Hexagonal Mn6SnBi from first principles

The starting structure is that of Mn3Sn (P6_3/mmc), with 1/2 of the Sn replaced by Bi in one ordered arrangement.

PBE: plane-wave DFT, gave the structure
PET-OMat-S: machine-learned potential, relaxed for itself
r2SCAN: meta-GGA DFT, at the PBE geometry

Computing times, on virtual CPUs of a shared Intel Xeon (Granite Rapids) server
Method | k-points | One run
PBE | 8×8×9 | 3.2 min on 2 CPUs
r2SCAN | 8×8×9 | 4.1 min on 2 CPUs
PET-OMat-S | n/a | under 1 s on 1 CPU
One run is the wall time to compute the 8-atom cell from scratch, at fixed geometry with those k-points, plus any analysis of its bands, orbitals and charges, which differs between methods.

The density of states is a broadened average over interpolated bands, and can be 20% or more from the value at the Fermi level itself. The formation energy's elemental references include antiferromagnetic fcc Mn. Bulk Mn6SnBi was computed with parallel spins. At its relaxed geometry under PBE, the lower of two antiparallel starts ends about 15 meV per magnetic atom higher, and no other order was tried.

Property | PBE | PET-OMat-S | r2SCAN
Formation energy (eV/atom) | 0.256 | 0.209 | n/a
Spin moment per atom (μB) | 1.30 | n/a | 2.28
Volume per atom (Å³) | 14.38 | 13.83 | n/a
Bulk modulus (GPa) | n/a | 137 | n/a
Density of states at E_F (states/eV per atom) | 0.84 | n/a | 0.91

It has no band gap in PBE, and the states at the Fermi level are mainly Mn d.

At 0 K, PET-OMat-S finds no imaginary vibration in a supercell of 64 atoms. In PBE it is unstable against its elements.

The crystal is hexagonal, P-6m2 (No. 187), with a = 5.537 Å, c = 4.333 Å. Its sites are Mn 3k (0.2892, 0.1446, 1/2), 3j (0.1498, 0.2995, 0); Sn 1d (1/3, 2/3, 1/2); Bi 1e (2/3, 1/3, 0).